Monoclinic Co4NiIrCu2 from first principles

Co4NiIrCu2 was modelled from Co2NiCu (P2/m; itself made from Ni by substitution) by making a 1 + 1 superlattice of Ni and Pt (001) planes ({0001} on the underlying hexagonal axes), then replacing Pt by Ir.

Method
PBEsol: plane-wave DFT (VASP), gave the structure
PET-OMat-S: machine-learned potential, relaxed for itself
r2SCAN: meta-GGA DFT (VASP), relaxed for itself

Computing times, on virtual CPUs of a shared server
Method | k-points | One run
PBEsol (VASP) | 15×9×5 | 4.2 min on 12 CPUs
r2SCAN (VASP) | 15×9×5 | 19 min on 16 CPUs
PET-OMat-S | n/a | under 1 s on 1 CPU
One run is the wall time to compute the 8-atom cell from scratch, at fixed geometry with those k-points, plus any analysis of its bands, orbitals and charges, which differs between methods.

The density of states is a broadened average over interpolated bands, and can be 20% or more from the value at the Fermi level itself. The spins were started parallel, and another order may lie lower.

Properties
Property | PBEsol | PET-OMat-S | r2SCAN
Formation energy (eV/atom) | 0.143 | 0.130 | n/a
Spin moment per atom (μB) | 0.93 | n/a | 1.13
Volume per atom (Å³) | 11.24 | 11.70 | 11.61
Bulk modulus (GPa) | n/a | 188 | n/a
Density of states at E_F (states/eV per atom) | 1.22 | n/a | 0.93

It has no band gap in PBEsol, and the states at the Fermi level are mainly Co d.

Stability
At 0 K, PET-OMat-S finds no imaginary vibration in a supercell of 64 atoms. In PBEsol it is unstable against its elements.

Structure
Monoclinic, P2/m (No. 10), with a = 4.321 Å, b = 2.533 Å, c = 8.356 Å, β = 100.6°
Co 2m (0.247, 0, 0.744), 2n (0.248, 1/2, 0.256)
Ir 1e (1/2, 1/2, 0)
Ni 1f (0, 1/2, 1/2)
Cu 1a (0, 0, 0), 1g (1/2, 0, 1/2)